Relaxed structures: Nb3Mo5

In Nb3Mo5, every Nb atom was replaced by Ti, Ta or W. Each began in the structure of Nb3Mo5, and the atoms and the lattice relaxed within its symmetry.

Nb3Mo5 (Imm2), relaxed in PBEsol:
{"group": "Imm2", "cell": {"a": 3.176, "b": 4.491, "c": 18.013}, "sites": [["Mo", "2a", 0, 0, 0.2559], ["Mo", "2a", 0, 0, 0.5031], ["Mo", "2b", 0, 0.5, 0.1261], ["Mo", "2b", 0, 0.5, 0.3786], ["Mo", "2b", 0, 0.5, 0.8778], ["Nb", "2a", 0, 0, 0.0001], ["Nb", "2a", 0, 0, 0.7545], ["Nb", "2b", 0, 0.5, 0.6302]]}

Nb3Mo5 (Imm2), relaxed in HSE06:
{"group": "Imm2", "cell": {"a": 3.184, "b": 4.49, "c": 18.113}, "sites": [["Mo", "2a", 0, 0, 0.2566], ["Mo", "2a", 0, 0, 0.5031], ["Mo", "2b", 0, 0.5, 0.1255], ["Mo", "2b", 0, 0.5, 0.3786], ["Mo", "2b", 0, 0.5, 0.8776], ["Nb", "2a", 0, 0, 0.7546], ["Nb", "2a", 0, 0, 0.9994], ["Nb", "2b", 0, 0.5, 0.6308]]}

Nb3Mo5 (Imm2), relaxed in HISS:
{"group": "Imm2", "cell": {"a": 3.181, "b": 4.485, "c": 18.097}, "sites": [["Mo", "2a", 0, 0, 0.257], ["Mo", "2a", 0, 0, 0.5032], ["Mo", "2b", 0, 0.5, 0.1251], ["Mo", "2b", 0, 0.5, 0.3785], ["Mo", "2b", 0, 0.5, 0.8776], ["Nb", "2a", 0, 0, 0.7546], ["Nb", "2a", 0, 0, 0.999], ["Nb", "2b", 0, 0.5, 0.6313]]}

Ti3Mo5 (Imm2), relaxed in HSE06:
{"group": "Imm2", "cell": {"a": 3.147, "b": 4.533, "c": 17.512}, "sites": [["Mo", "2a", 0, 0, 0.2577], ["Mo", "2a", 0, 0, 0.5058], ["Mo", "2b", 0, 0.5, 0.1209], ["Mo", "2b", 0, 0.5, 0.3786], ["Mo", "2b", 0, 0.5, 0.8772], ["Ti", "2a", 0, 0, 0.7533], ["Ti", "2a", 0, 0, 0.9977], ["Ti", "2b", 0, 0.5, 0.635]]}

Ti3Mo5 (Imm2), relaxed in HISS:
{"group": "Imm2", "cell": {"a": 3.147, "b": 4.54, "c": 17.455}, "sites": [["Mo", "2a", 0, 0, 0.2584], ["Mo", "2a", 0, 0, 0.506], ["Mo", "2b", 0, 0.5, 0.1197], ["Mo", "2b", 0, 0.5, 0.3786], ["Mo", "2b", 0, 0.5, 0.877], ["Ti", "2a", 0, 0, 0.7535], ["Ti", "2a", 0, 0, 0.9975], ["Ti", "2b", 0, 0.5, 0.6356]]}

Ta3Mo5 (Imm2), relaxed in HSE06:
{"group": "Imm2", "cell": {"a": 3.191, "b": 4.507, "c": 18.094}, "sites": [["Mo", "2a", 0, 0, 0.2572], ["Mo", "2a", 0, 0, 0.5035], ["Mo", "2b", 0, 0.5, 0.1248], ["Mo", "2b", 0, 0.5, 0.3783], ["Mo", "2b", 0, 0.5, 0.8776], ["Ta", "2a", 0, 0, 0.754], ["Ta", "2a", 0, 0, 0.9989], ["Ta", "2b", 0, 0.5, 0.632]]}

Ta3Mo5 (Imm2), relaxed in HISS:
{"group": "Imm2", "cell": {"a": 3.186, "b": 4.501, "c": 18.066}, "sites": [["Mo", "2a", 0, 0, 0.2575], ["Mo", "2a", 0, 0, 0.5036], ["Mo", "2b", 0, 0.5, 0.1244], ["Mo", "2b", 0, 0.5, 0.3782], ["Mo", "2b", 0, 0.5, 0.8776], ["Ta", "2a", 0, 0, 0.754], ["Ta", "2a", 0, 0, 0.9985], ["Ta", "2b", 0, 0.5, 0.6325]]}

W3Mo5 (Imm2), relaxed in PBEsol:
{"group": "Imm2", "cell": {"a": 3.14, "b": 4.442, "c": 17.741}, "sites": [["Mo", "2a", 0, 0, 0.2535], ["Mo", "2a", 0, 0, 0.5031], ["Mo", "2b", 0, 0.5, 0.1282], ["Mo", "2b", 0, 0.5, 0.3782], ["Mo", "2b", 0, 0.5, 0.8783], ["W", "2a", 0, 0, 0.0031], ["W", "2a", 0, 0, 0.7534], ["W", "2b", 0, 0.5, 0.6284]]}

W3Mo5 (Imm2), relaxed in HSE06:
{"group": "Imm2", "cell": {"a": 3.15, "b": 4.446, "c": 17.781}, "sites": [["Mo", "2a", 0, 0, 0.2537], ["Mo", "2a", 0, 0, 0.5031], ["Mo", "2b", 0, 0.5, 0.1281], ["Mo", "2b", 0, 0.5, 0.3782], ["Mo", "2b", 0, 0.5, 0.8784], ["W", "2a", 0, 0, 0.0029], ["W", "2a", 0, 0, 0.7533], ["W", "2b", 0, 0.5, 0.6286]]}

W3Mo5 (Imm2), relaxed in HISS:
{"group": "Imm2", "cell": {"a": 3.142, "b": 4.438, "c": 17.762}, "sites": [["Mo", "2a", 0, 0, 0.2538], ["Mo", "2a", 0, 0, 0.5031], ["Mo", "2b", 0, 0.5, 0.128], ["Mo", "2b", 0, 0.5, 0.3782], ["Mo", "2b", 0, 0.5, 0.8784], ["W", "2a", 0, 0, 0.0028], ["W", "2a", 0, 0, 0.7532], ["W", "2b", 0, 0.5, 0.6288]]}

W3Mo5 (Imm2), held on the lattice of Nb3Mo5, relaxed in r2SCAN:
{"group": "Imm2", "cell": {"a": 3.2, "b": 4.524, "c": 18.145}, "sites": [["Mo", "2a", 0, 0, 0.2533], ["Mo", "2a", 0, 0, 0.5032], ["Mo", "2b", 0, 0.5, 0.1284], ["Mo", "2b", 0, 0.5, 0.3782], ["Mo", "2b", 0, 0.5, 0.8784], ["W", "2a", 0, 0, 0.0033], ["W", "2a", 0, 0, 0.7532], ["W", "2b", 0, 0.5, 0.6283]]}

W3Mo5 (Imm2), held on the lattice of Nb3Mo5, relaxed in PBEsol:
{"group": "Imm2", "cell": {"a": 3.176, "b": 4.491, "c": 18.013}, "sites": [["Mo", "2a", 0, 0, 0.2534], ["Mo", "2a", 0, 0, 0.5031], ["Mo", "2b", 0, 0.5, 0.1283], ["Mo", "2b", 0, 0.5, 0.3782], ["Mo", "2b", 0, 0.5, 0.8783], ["W", "2a", 0, 0, 0.0032], ["W", "2a", 0, 0, 0.7533], ["W", "2b", 0, 0.5, 0.6283]]}

W3Mo5 (Imm2), held on the lattice of Nb3Mo5, relaxed in HSE06:
{"group": "Imm2", "cell": {"a": 3.184, "b": 4.49, "c": 18.113}, "sites": [["Mo", "2a", 0, 0, 0.2536], ["Mo", "2a", 0, 0, 0.5031], ["Mo", "2b", 0, 0.5, 0.1282], ["Mo", "2b", 0, 0.5, 0.3782], ["Mo", "2b", 0, 0.5, 0.8784], ["W", "2a", 0, 0, 0.003], ["W", "2a", 0, 0, 0.7533], ["W", "2b", 0, 0.5, 0.6285]]}

W3Mo5 (Imm2), held on the lattice of Nb3Mo5, relaxed in HISS:
{"group": "Imm2", "cell": {"a": 3.181, "b": 4.485, "c": 18.097}, "sites": [["Mo", "2a", 0, 0, 0.2536], ["Mo", "2a", 0, 0, 0.5032], ["Mo", "2b", 0, 0.5, 0.1281], ["Mo", "2b", 0, 0.5, 0.3782], ["Mo", "2b", 0, 0.5, 0.8784], ["W", "2a", 0, 0, 0.0029], ["W", "2a", 0, 0, 0.7532], ["W", "2b", 0, 0.5, 0.6287]]}
